Sn2Ge7Si (R3m)

The starting structure is that of Ge (Fd-3m), with 1/10 of the Ge replaced by Si and 1/5 of the Ge replaced by Sn in one ordered arrangement.

The geometry is from PBE (VASP, 520 eV cutoff) under symmetry constraints. Values from the machine-learned potential MACE-MPA-0 follow a separate relaxation.

Computing times, on virtual CPUs of a shared server
Method | k-points | One run
PBE (VASP) | 7×7×7 | 3.3 min on 6 CPUs
SCAN (VASP) | 7×7×7 | 25 min on 8 CPUs
MACE-MPA-0 | n/a | under 1 s on 1 CPU
One run is the wall time to compute the 10-atom cell from scratch, at fixed geometry with those k-points, plus any analysis of its bands, orbitals and charges, which differs between methods.

The hardness isn't simulated, but is estimated as 0.151 times the shear modulus, by Teter's empirical rule. In tests on known covalent crystals, that was typically within 20% of the measured hardness, and at times 50% off. It leaves out the hardening of real samples by alloying, dopants and other defects.

Trigonal, R3m (No. 160, hexagonal axes), with a = 4.184 Å, c = 51.223 Å
Si 3a (0, 0, 0.7993)
Ge 3a (0, 0, 0.0057), 3a (0, 0, 0.2440), 3a (0, 0, 0.1955), 3a (0, 0, 0.8468), 3a (0, 0, 0.4518), 3a (0, 0, 0.4029), 3a (0, 0, 0.0543)
Sn 3a (0, 0, 0.6528), 3a (0, 0, 0.5969)

Si has 4 Ge at 2.43 to 2.52 Å.

Formation energy (eV/atom): PBE gives 0.057, MACE-MPA-0 gives 0.049
Volume per atom (Å³): PBE gives 25.89, MACE-MPA-0 gives 25.27
Bulk modulus (GPa): MACE-MPA-0 gives 63
Vickers hardness estimate (GPa): MACE-MPA-0 gives 4.4
Shear modulus (GPa): MACE-MPA-0 gives 29
Debye temperature from elasticity (K): MACE-MPA-0 gives 270
Highest TO phonon at Γ (cm⁻¹): MACE-MPA-0 gives 336

It has no band gap in PBE.

At 0 K, local-orbital PBE in the program CP2K finds no imaginary vibration at the zone centre. In PBE it is unstable against its elements.